Monoclinic Ta3WN4 from first principles

This crystal was derived from WP (Pnma) by relaxing it anew from a structure of space group I41md, then replacing P by N, then replacing 75% of the W by Ta in an ordered pattern.

Method
We optimised the atoms and lattice with plane-wave r2SCAN in our DFT code, keeping the symmetry. For comparison we relaxed it with the hybrid HSE06 (our DFT code) and the machine-learned potential MACE-MPA-0.

Computing times, on virtual CPUs of a shared AMD EPYC server
Method | k-points | One run
r2SCAN (our DFT code) | 10×10×10 | 2.8 min on 1 CPU
r2SCAN (VASP) | 10×10×10 | not given
TM (VASP) | 10×10×10 | not given
r2SCAN+SOC (our DFT code) | 10×10×10 | 1.9 min on 4 CPUs
HSE06 (our DFT code) | 10×10×10 | 87 s on 8 CPUs
MACE-MPA-0 | n/a | under 1 s on 1 CPU
One run is the wall time to compute the 8-atom cell from scratch, at fixed geometry with those k-points, plus any analysis of its bands, orbitals and charges, which differs between methods.

HSE06 tends to make a metal's bands too wide and its moments too large, so a GGA is often nearer to measurement. The density of states is a broadened average over interpolated bands, and can be 20% or more from the value at the Fermi level itself.

Structure
The crystal is monoclinic (C2). Its primitive cell in POSCAR format:
Ta3WN4
1.0
-2.889 2.888 0
-2.8896 -2.8886 0
1.4448 1.4443 5.0918
N Ta W
4 3 1
Direct
0.9964 0.4206 0.8374
0.5036 0.9168 0.8374
0.75 0.9196 0.3393
0.25 0.4184 0.3368
0.9997 0.0008 0.998
0.5003 0.4973 0.998
0.75 0.4993 0.4987
0.25 0.9967 0.4935

Properties
Formation energy (eV/atom): r2SCAN gives −1.016, HSE06 gives −0.944, MACE-MPA-0 gives −0.797
Volume per atom (Å³): r2SCAN gives 10.62, HSE06 gives 10.51, MACE-MPA-0 gives 10.67
Bulk modulus (GPa): MACE-MPA-0 gives 315
Density of states within 0.4 eV of E_F (states/eV per atom): r2SCAN gives 0.33, HSE06 gives 0.28

It has no band gap in r2SCAN, and the states at the Fermi level are mainly Ta d and W d. It has none in HSE06 either.

Stability
At 0 K, PBEsol in our DFT code finds no imaginary vibration at the zone centre. Its r2SCAN energy of mixing from WN and TaN in the I41md structure is +8 meV/atom.